Monoclinic Fe3PdPt3Ni2 from first principles

This crystal was derived from Fe3Pt4Ni2 (C2/m) by replacing 25% of the Pt by Pd in an ordered pattern.

Method
We optimised the atoms and lattice with plane-wave r2SCAN in VASP, keeping the symmetry. We then ran OFR2 (VASP) on the result. For comparison we relaxed it with PBEsol (VASP) and the machine-learned potential SevenNet-0.

Computing times, on virtual CPUs of a shared AMD EPYC server
Method | k-points | One run
r2SCAN (VASP) | 9×9×4 | not given
PBEsol (VASP) | 9×9×4 | not given
OFR2 (VASP) | 9×9×4 | not given
SevenNet-0 | n/a | under 1 s on 1 CPU
PBEsol+DMFT (w2dynamics) | 10×10×4 | 26 min on 16 CPUs
One run is the wall time to compute the 9-atom cell from scratch, at fixed geometry with those k-points, plus any analysis of its bands, orbitals and charges, which differs between methods. DMFT's k-points and times are for primitive cells, which can have fewer atoms, and one run covers its bands and all the iterations of its loop.

r2SCAN tends to overstate a metal's moments. OFR2 is an orbital-free form of r2SCAN, made for metals, which takes the density's Laplacian in place of the kinetic energy density. The density of states is a broadened average over interpolated bands, and can be 20% or more from the value at the Fermi level itself. The spins were started parallel, and another order may lie lower.

Structure
data_Fe3PdPt3Ni2
_symmetry_space_group_name_H-M 'Cm'
_symmetry_Int_Tables_number 8
_cell_length_a 8.283
_cell_length_b 3.83
_cell_length_c 7.926
_cell_angle_alpha 90
_cell_angle_beta 107.1
_cell_angle_gamma 90
loop_
_atom_site_label
_atom_site_fract_x
_atom_site_fract_y
_atom_site_fract_z
Fe1 0.0006 0 0.0008
Fe2 0.6643 0 0.5599
Fe3 0.3345 0 0.44
Ni1 0.6781 0 0.2345
Ni2 0.3222 0 0.7649
Pd1 0.9867 0 0.666
Pt1 0.013 0 0.3363
Pt2 0.665 0 0.8876
Pt3 0.3355 0 0.1099

Properties
Property | r2SCAN | PBEsol | SevenNet-0 | OFR2
Formation energy (eV/atom) | −0.226 | −0.131 | −0.138 | n/a
Spin moment per atom (μB) | 1.39 | 1.25 | n/a | 1.33
Volume per atom (Å³) | 13.35 | 12.91 | 13.26 | n/a
Bulk modulus (GPa) | n/a | n/a | 195 | n/a
Density of states within 0.4 eV of E_F (states/eV per atom) | 0.67 | 0.96 | n/a | 0.82

It has no band gap in r2SCAN, and the states at the Fermi level are mainly Fe d and Ni d. Dynamical mean-field theory (PBEsol+DMFT in w2dynamics; U = 6.6 eV and J = 0.82 eV on Fe d; U = 8.5 eV and J = 0.93 eV on Ni d; U = 5.1 eV and J = 0.7 eV on Pd d) describes the paramagnet at 600 K. Such results depend on U and J. The paramagnet is a bad metal, in which d electrons of Fe scatter too strongly to form quasiparticles, so it has no mass enhancement. It has unscreened d moments of up to 2.8 μB.

Stability
At 0 K, SevenNet-0 finds no imaginary vibration in a supercell of 36 atoms.